PtPdSi2 (Pm)

PtPdSi2 was built from PtNiSi2 (Pm; itself made from NiSi by substitution) by replacing Ni by Pd.

PBEsol: plane-wave DFT (VASP), gave the structure
PET-OMat-S: machine-learned potential, relaxed for itself

Computing times, on virtual CPUs of a shared server
Method | k-points | One run
PBEsol (VASP) | 6×9×3 | 2.5 min on 4 CPUs
SCAN (VASP) | 6×9×3 | 4.9 min on 16 CPUs
PET-OMat-S | n/a | under 1 s on 1 CPU
One run is the wall time to compute the 16-atom cell from scratch, at fixed geometry with those k-points, plus any analysis of its bands, orbitals and charges, which differs between methods.

The density of states is a broadened average over interpolated bands, and can be 20% or more from the value at the Fermi level itself.

The crystal is monoclinic (Pm). Its primitive cell in POSCAR format:
PtPdSi2
1.0
5.5703 0 0.0025
0 3.5327 0
0.0052 0 11.9747
Si Pd Pt
8 4 4
Direct
0.819 0.5 0.2906
0.1753 0 0.2108
0.3225 0.5 0.459
0.6823 0 0.0405
0.82 0.5 0.7891
0.18 0 0.7098
0.3246 0.5 0.9607
0.6761 0 0.5397
0.4972 0.5 0.1547
0.0022 0 0.4056
0.003 0 0.9044
0.9972 0.5 0.5941
0.5019 0 0.3458
0.999 0.5 0.0959
0.5023 0 0.8467
0.4974 0.5 0.6527

At 0 K, PET-OMat-S finds no imaginary vibration in a supercell of 64 atoms.

Method | Formation energy (eV/atom) | Volume per atom (Å³) | Bulk modulus (GPa) | Density of states within 0.4 eV of E_F (states/eV per atom)
PBEsol | −0.694 | 14.73 | n/a | 0.25
PET-OMat-S | −0.605 | 15.21 | 157 | n/a

It has no band gap in PBEsol.